Li2ScBS4 (I-4)

Li2ScBS4 was modelled from Li2AlBS4 (I-4) by replacing Al by Sc.

Our DFT code relaxed the cell in HSE06, with our DFT code's soft PAW datasets, plane waves to 420 eV, Gaussian smearing of 0.02 eV. That geometry also served for rSCAN (VASP). A copy was also relaxed with r2SCAN (our DFT code) and the machine-learned potential MACE-MPA-0+D3(BJ).

Computing times, on virtual CPUs of a shared AMD EPYC server
Method | k-points | One run
HSE06 (our DFT code) | 6×6×6 | 71 s on 2 CPUs
r2SCAN (our DFT code) | 6×6×6 | 44 s on 1 CPU
rSCAN (VASP) | 6×6×6 | not given
DD-RSH-CAM (VASP) | 4×4×4 | not given
HSE06+BSE (VASP) | 6×6×6 | not given
MACE-MPA-0+D3(BJ) | n/a | under 1 s on 1 CPU
One run is the wall time to compute the 8-atom cell from scratch, at fixed geometry with those k-points, plus any analysis of its bands, orbitals and charges, which differs between methods. One run of DD-RSH-CAM (VASP) leaves out the run for its permittivity. The time of a method with +BSE in its name includes its semilocal bands and screening, but not the run whose gap it borrows.

The formation energy's elemental references include the S8 molecule.

Band gap (eV): HSE06 gives 3.44, r2SCAN gives 2.62, rSCAN gives 2.61
Formation energy (eV/atom): HSE06 gives −1.282, r2SCAN gives −1.332, MACE-MPA-0+D3(BJ) gives −1.241
Volume per atom (Å³): HSE06 gives 18.95, r2SCAN gives 19.05, MACE-MPA-0+D3(BJ) gives 18.27
Bulk modulus (GPa): MACE-MPA-0+D3(BJ) gives 54
Harmonic-mean electron mass (m_e): r2SCAN gives 1.088
Harmonic-mean hole mass (m_e): r2SCAN gives 2.19
Shear modulus (GPa): MACE-MPA-0+D3(BJ) gives 16
Debye temperature from elasticity (K): MACE-MPA-0+D3(BJ) gives 341

In HSE06 the gap is indirect. Excitons were added by the Bethe-Salpeter equation (HSE06+BSE, in VASP), on r2SCAN bands moved rigidly to the gap of HSE06. In tests, such excitons' binding energies lay 10 to 90% above those of published calculations. The ions are held still. In a polar crystal their screening weakens the real binding, at times severalfold if it is well under 1 eV. The equation's k-mesh and limited bands can put its refractive index 5% off, or 10% near the absorption edge. HSE06's gap is often 1 to 3 eV too narrow in a wide-gap crystal, and about 1 eV in a thin film, which puts the excitons too low by as much, and an index up to 15% too high. In HSE06+BSE, the lowest direct exciton's binding energy is 0.74 eV, the lowest bright exciton's energy is 3.08 eV and the mean refractive index at 589 nm is 2.44. The binding energy counts from the smallest direct gap, and that exciton is bright.

At 0 K, HSE06 finds no imaginary vibration at the zone centre.

The crystal is tetragonal (I-4). Its primitive cell in POSCAR format:
Li2ScBS4
1.0
-2.746 2.746 5.0261
2.746 -2.746 5.0261
2.746 2.746 -5.0261
Li B Sc S
2 1 1 4
Direct
0 0 0
0.25 0.75 0.5
0.75 0.25 0.5
0.5 0.5 0
0.4309 0.9378 0.0889
0.0622 0.1511 0.4931
0.8489 0.342 0.9111
0.658 0.5691 0.5069

Li has 4 S at 2.40 to 2.54 Å; Sc has 4 S at 2.44 Å; B has 4 S at 1.94 Å.